Relaxed structures: HfTiSi

One point defect at a time was put into HfTiSi: Si vacancy (next to 6 Hf and 3 Ti); Hf vacancy. The perfect cell has 27 atoms. Its lattice was held, and the atoms relaxed.

HfTiSi (P31m), relaxed in r2SCAN:
{"group": "P31m", "cell": {"a": 6.981, "c": 3.648}, "sites": [["Hf", "3c", 0, 0.5943, 0.9999], ["Si", "1a", 0, 0, 0.0001], ["Si", "2b", "1/3", "2/3", 0.4999], ["Ti", "3c", 0, 0.2494, 0.5001]]}

HfTiSi (P31m), relaxed in PBEsol:
{"group": "P31m", "cell": {"a": 6.943, "c": 3.614}, "sites": [["Hf", "3c", 0, 0.5946, 0.9999], ["Si", "1a", 0, 0, 0.0001], ["Si", "2b", "1/3", "2/3", 0.4999], ["Ti", "3c", 0, 0.2506, 0.5001]]}

A neutral Si vacancy (next to 6 Hf and 3 Ti) in HfTiSi (P31m), 27-atom cell, relaxed in r2SCAN:
{"group": "R3", "cell": {"a": 12.092, "c": 10.944}, "sites": [["Hf", "9b", 0.1963, 0.466, 0.3388], ["Hf", "9b", 0.1964, 0.4667, 0.9947], ["Hf", "9b", 0.1968, 0.4662, 0.6666], ["Si", "3a", 0, 0, 0.1663], ["Si", "3a", 0, 0, 0.8332], ["Si", "9b", 0, 0.6654, 0.0001], ["Si", "9b", 0.0004, 0.3318, 0.4999], ["Ti", "9b", 0.0795, 0.836, 0.5007], ["Ti", "9b", 0.0817, 0.8326, 0.8333], ["Ti", "9b", 0.0822, 0.5827, 0.8328]]}

A neutral Si vacancy (next to 6 Hf and 3 Ti) in HfTiSi (P31m), 27-atom cell, relaxed in PBEsol:
{"group": "R3", "cell": {"a": 12.026, "c": 10.841}, "sites": [["Hf", "9b", 0.1968, 0.4666, 0.0052], ["Hf", "9b", 0.1969, 0.4658, 0.3331], ["Hf", "9b", 0.1971, 0.4675, 0.6618], ["Si", "3a", 0, 0, 0.5006], ["Si", "3a", 0, 0, 0.8321], ["Si", "9b", 0.0004, 0.3318, 0.1666], ["Si", "9b", 0.0015, 0.6681, 0.0001], ["Ti", "9b", 0.0797, 0.8376, 0.1673], ["Ti", "9b", 0.0822, 0.8335, 0.5002], ["Ti", "9b", 0.0828, 0.5824, 0.4993]]}

A neutral Hf vacancy in HfTiSi (P31m), 27-atom cell, relaxed in r2SCAN:
26
Lattice="6.9812 0 3.6479 -3.4906 6.0459 3.6479 -3.4906 -6.0459 3.6479" pbc="T T T"
Ti -1.766 0 1.85
Hf -1.402 -2.417 3.649
Si 0.024 0 3.632
Si 6.864 0 3.618
Hf -1.402 2.417 3.649
Hf 2.842 0 3.681
Ti -2.593 -4.559 5.418
Ti -2.593 4.559 5.418
Si 0.003 -4.007 5.479
Si -3.48 -2.041 5.471
Si 3.497 -2.032 5.472
Ti 0.871 -1.495 5.477
Ti -1.77 0 5.493
Ti 0.871 1.495 5.477
Si -3.48 2.041 5.471
Si 3.497 2.032 5.472
Si 0.003 4.007 5.479
Hf 2.077 -3.588 7.298
Hf -1.402 -2.472 7.296
Si -0.011 0 7.33
Hf 2.846 0 7.277
Hf -1.402 2.472 7.296
Hf 2.077 3.588 7.298
Ti -1.856 0 9.053
Ti 0.919 -1.483 9.166
Ti 0.919 1.483 9.166

A neutral Hf vacancy in HfTiSi (P31m), 27-atom cell, relaxed in PBEsol:
26
Lattice="6.9435 0 3.6138 -3.4717 6.0132 3.6138 -3.4717 -6.0132 3.6138" pbc="T T T"
Hf -1.402 -2.401 3.617
Si 0.021 0 3.597
Hf 2.831 0 3.64
Si 6.809 0 3.586
Hf -1.402 2.401 3.617
Ti -2.576 -4.529 5.365
Si 0.004 -3.989 5.417
Si -3.463 -2.028 5.43
Si 3.477 -2.024 5.423
Ti 0.873 -1.496 5.421
Ti -1.764 0 5.446
Ti 0.873 1.496 5.421
Si -3.463 2.028 5.43
Si 3.477 2.024 5.423
Si 0.004 3.989 5.417
Ti -2.576 4.529 5.365
Ti 5.174 0 5.454
Hf 2.061 -3.566 7.231
Hf -1.387 -2.459 7.225
Hf 2.833 0 7.214
Hf -1.387 2.459 7.225
Hf 2.061 3.566 7.231
Si 0.003 0 7.26
Ti -1.849 0 8.956
Ti 0.918 -1.479 9.088
Ti 0.918 1.479 9.088
